Relaxed structures: SnSi3C2Ge2

In SnSi3C2Ge2, every Sn atom was replaced by Zr, Hf or Pb. Each began in the structure of SnSi3C2Ge2, and the atoms and the lattice relaxed within its symmetry.

SnSi3C2Ge2 (P3m1), unstable to distortion according to a learned potential, relaxed in rev-vdW-DF2 (VASP):
{"group": "P3m1", "cell": {"a": 3.186, "c": 14.927}, "sites": [["C", "1b", "1/3", "2/3", 0.2024], ["C", "1c", "2/3", "1/3", 0.7823], ["Ge", "1a", 0, 0, 0.0054], ["Ge", "1a", 0, 0, 0.5723], ["Si", "1a", 0, 0, 0.1759], ["Si", "1a", 0, 0, 0.7385], ["Si", "1c", "2/3", "1/3", 0.9077], ["Sn", "1b", "1/3", "2/3", 0.3675]]}

ZrSi3C2Ge2 (P3m1), unstable to distortion according to a learned potential, relaxed in rev-vdW-DF2 (VASP):
{"group": "P3m1", "cell": {"a": 3.167, "c": 14.329}, "sites": [["C", "1b", "1/3", "2/3", 0.2214], ["C", "1c", "2/3", "1/3", 0.756], ["Ge", "1a", 0, 0, 0.0065], ["Ge", "1a", 0, 0, 0.5448], ["Si", "1a", 0, 0, 0.2325], ["Si", "1a", 0, 0, 0.713], ["Si", "1c", "2/3", "1/3", 0.8887], ["Zr", "1b", "1/3", "2/3", 0.3891]]}

HfSi3C2Ge2 (P3m1), unstable to distortion according to a learned potential, relaxed in rev-vdW-DF2 (VASP):
{"group": "P3m1", "cell": {"a": 3.161, "c": 14.254}, "sites": [["C", "1b", "1/3", "2/3", 0.2225], ["C", "1c", "2/3", "1/3", 0.7554], ["Ge", "1a", 0, 0, 0.0069], ["Ge", "1a", 0, 0, 0.5433], ["Hf", "1b", "1/3", "2/3", 0.3888], ["Si", "1a", 0, 0, 0.234], ["Si", "1a", 0, 0, 0.7122], ["Si", "1c", "2/3", "1/3", 0.8889]]}

PbSi3C2Ge2 (P3m1), unstable to distortion according to a learned potential, relaxed in rev-vdW-DF2 (VASP):
{"group": "P3m1", "cell": {"a": 3.205, "c": 15.071}, "sites": [["C", "1b", "1/3", "2/3", 0.1978], ["C", "1c", "2/3", "1/3", 0.7823], ["Ge", "1a", 0, 0, 0.0035], ["Ge", "1a", 0, 0, 0.5752], ["Pb", "1b", "1/3", "2/3", 0.3721], ["Si", "1a", 0, 0, 0.1746], ["Si", "1a", 0, 0, 0.7396], ["Si", "1c", "2/3", "1/3", 0.9069]]}
